Relaxed structures: Bi2STeI2

Sheets with different numbers of (100) layers were taken from layered Bi2STeI2, stacked as in the bulk. Indices refer to the conventional cell of the ordered crystal (Pm). Each sheet stands free in vacuum, and its atoms and in-plane lattice relaxed.

Bi2STeI2 (Pm), relaxed in rVV10 (our DFT code):
{"group": "Pm", "cell": {"a": 6.675, "b": 4.321, "c": 7.71, "beta": 90.44}, "sites": [["Bi", "1a", 0.0191, 0, 0.9942], ["Bi", "1b", 0.9712, 0.5, 0.5557], ["I", "1a", 0.2785, 0, 0.3678], ["I", "1b", 0.7179, 0.5, 0.1806], ["S", "1b", 0.2194, 0.5, 0.8426], ["Te", "1a", 0.6965, 0, 0.7086]]}

Bi2STeI2 (Pm), relaxed in r2SCAN+D3(BJ) (our DFT code):
{"group": "Pm", "cell": {"a": 6.868, "b": 4.258, "c": 7.576, "beta": 90.43}, "sites": [["Bi", "1a", 0.0114, 0, 0.9951], ["Bi", "1b", 0.9779, 0.5, 0.555], ["I", "1a", 0.2719, 0, 0.3675], ["I", "1b", 0.7242, 0.5, 0.1824], ["S", "1b", 0.2043, 0.5, 0.8461], ["Te", "1a", 0.7129, 0, 0.7035]]}

A sheet of Bi2STeI2 (Pm), 1 layer, relaxed in HSE06+D3 (VASP):
6
Lattice="7.5082 0 0 0 4.2588 0 0 0 16.8879" pbc="T T F"
Te 2.356 0 6.614
I 6.145 2.129 6.56
Bi 0.07 0 8.538
Bi 3.424 2.129 8.462
S 1.163 2.129 9.866
I 4.857 0 10.473

A sheet of Bi2STeI2 (Pm), 1 layer, relaxed in rVV10 (our DFT code):
6
Lattice="7.5715 0 0 0 4.3021 0 0 0 16.8879" pbc="T T F"
I 6.18 2.151 6.506
Te 2.375 0 6.557
Bi 3.469 2.151 8.442
Bi 0.051 0 8.561
S 1.169 2.151 9.925
I 4.923 0 10.522

A sheet of Bi2STeI2 (Pm), 1 layer, relaxed in r2SCAN+D3(BJ) (our DFT code):
6
Lattice="7.4936 0 0 0 4.2606 0 0 0 16.8879" pbc="T T F"
I 6.126 2.13 6.538
Te 2.354 0 6.6
Bi 0.059 0 8.545
Bi 3.426 2.13 8.454
S 1.157 2.13 9.883
I 4.858 0 10.493

A sheet of Bi2STeI2 (Pm), 2 layers, relaxed in HSE06+D3 (VASP):
12
Lattice="7.5367 0 0 0 4.2592 0 0 0 23.5583" pbc="T T F"
Te 2.324 0 6.402
I 6.155 2.13 6.384
Bi 3.407 2.13 8.239
Bi 0.062 0 8.357
S 1.164 2.13 9.679
I 4.85 0 10.221
Te 2.411 0 13.474
I 6.28 2.13 13.47
Bi 3.511 2.13 15.31
Bi 0.167 0 15.44
S 1.279 2.13 16.752
I 4.932 0 17.322

A sheet of Bi2STeI2 (Pm), 2 layers, relaxed in rVV10 (our DFT code):
12
Lattice="7.6313 0 0 0 4.3064 0 0 0 23.5583" pbc="T T F"
Te 2.334 0 6.461
I 6.221 2.153 6.488
Bi 3.457 2.153 8.326
Bi 0.057 0 8.534
S 1.193 2.153 9.9
I 4.931 0 10.362
Te 2.399 0 13.263
I 6.367 2.153 13.316
Bi 3.562 2.153 15.128
Bi 0.159 0 15.364
S 1.32 2.153 16.692
I 5 0 17.215

A sheet of Bi2STeI2 (Pm), 2 layers, relaxed in r2SCAN+D3(BJ) (our DFT code):
12
Lattice="7.529 0 0 0 4.2583 0 0 0 23.5583" pbc="T T F"
Te 2.324 0 6.43
I 6.148 2.129 6.423
Bi 3.415 2.129 8.271
Bi 0.064 0 8.424
S 1.173 2.129 9.762
I 4.862 0 10.275
Te 2.394 0 13.4
I 6.266 2.129 13.406
Bi 3.506 2.129 15.244
Bi 0.152 0 15.403
S 1.274 2.129 16.724
I 4.927 0 17.286

A sheet of Bi2STeI2 (Pm), 3 layers, relaxed in HSE06+D3 (VASP):
18
Lattice="7.5552 0 0 0 4.2618 0 0 0 30.2288" pbc="T T F"
Te 2.337 0 6.28
I 6.184 2.131 6.273
Bi 3.423 2.131 8.114
Bi 0.078 0 8.238
S 1.183 2.131 9.558
I 4.873 0 10.087
Te 2.377 0 13.26
I 6.289 2.131 13.299
Bi 3.491 2.131 15.084
Bi 0.162 0 15.261
S 1.282 2.131 16.568
I 4.918 0 17.064
Te 2.46 0 20.267
I 6.348 2.131 20.272
Bi 3.564 2.131 22.101
Bi 0.219 0 22.234
S 1.334 2.131 23.543
I 4.99 0 24.105

A sheet of Bi2STeI2 (Pm), 3 layers, relaxed in rVV10 (our DFT code):
18
Lattice="7.6582 0 0 0 4.3114 0 0 0 30.2288" pbc="T T F"
Te 2.344 0 6.46
I 6.245 2.156 6.494
Bi 3.469 2.156 8.323
Bi 0.064 0 8.532
S 1.203 2.156 9.895
I 4.955 0 10.349
Te 2.352 0 13.169
I 6.391 2.156 13.294
Bi 3.542 2.156 15.011
Bi 0.168 0 15.338
S 1.342 2.156 16.668
I 4.99 0 17.058
Te 2.459 0 19.939
I 6.445 2.156 19.997
Bi 3.625 2.156 21.801
Bi 0.219 0 22.038
S 1.383 2.156 23.364
I 5.073 0 23.879

A sheet of Bi2STeI2 (Pm), 3 layers, relaxed in r2SCAN+D3(BJ) (our DFT code):
18
Lattice="7.5427 0 0 0 4.2588 0 0 0 30.2288" pbc="T T F"
Te 2.338 0 6.319
I 6.171 2.129 6.317
Bi 3.432 2.129 8.16
Bi 0.078 0 8.313
S 1.189 2.129 9.651
I 4.884 0 10.159
Te 2.358 0 13.231
I 6.276 2.129 13.288
Bi 3.489 2.129 15.059
Bi 0.158 0 15.284
S 1.288 2.129 16.603
I 4.915 0 17.069
Te 2.444 0 20.183
I 6.326 2.129 20.192
Bi 3.559 2.129 22.025
Bi 0.204 0 22.186
S 1.328 2.129 23.506
I 4.984 0 24.063
